Relaxed structures: CdHgSSe

Films of CdHgSSe with (11-20) faces were cut to different thicknesses. Each has the bulk's composition, and bare surfaces. Indices refer to the conventional cell of the ordered crystal (P3m1). The in-plane lattice was held at the bulk's, and all atoms relaxed.

The (11-20) surface of CdHgSSe (P3m1), 4.3 Å film, relaxed in PBE (VASP):
8
Lattice="7.0433 0 0 0 7.4797 0 0 0 15.1592" pbc="T T F"
Se 4.512 6.141 6.216
S 1.024 3.813 6.426
Hg 6.928 5.957 7.221
Cd 3.371 4.034 7.274
Cd 3.371 0.294 7.885
Hg 6.928 2.217 7.939
S 1.024 0.074 8.734
Se 4.512 2.402 8.944

The (11-20) surface of CdHgSSe (P3m1), 6.5 Å film, relaxed in PBE (VASP):
12
Lattice="7.0433 0 0 0 7.4797 0 0 0 17.3184" pbc="T T F"
Se 4.417 6.492 6.306
S 0.972 3.599 6.444
Cd 3.341 4.2 6.909
Hg 6.804 5.712 6.882
Cd 3.567 0.041 8.659
Hg 0.34 2.377 8.659
Se 4.53 2.582 8.659
S 0.959 7.35 8.659
Cd 3.341 4.2 10.409
Hg 6.804 5.712 10.436
S 0.972 3.599 10.874
Se 4.417 6.492 11.013

The (11-20) surface of CdHgSSe (P3m1), 8.6 Å film, relaxed in PBE (VASP):
16
Lattice="7.0433 0 0 0 7.4797 0 0 0 19.4776" pbc="T T F"
Se 4.415 6.374 6.23
S 0.943 3.7 6.44
Cd 3.32 4.157 7.042
Hg 6.821 5.838 7.049
Cd 3.532 0.003 8.479
Hg 0.179 2.405 8.482
Se 4.471 2.512 8.742
S 0.947 7.422 8.718
Se 4.471 6.252 10.736
S 0.947 3.682 10.759
Cd 3.532 3.743 10.998
Hg 0.179 6.145 10.996
Cd 3.32 0.417 12.435
Hg 6.821 2.098 12.428
S 0.943 7.44 13.037
Se 4.415 2.635 13.247
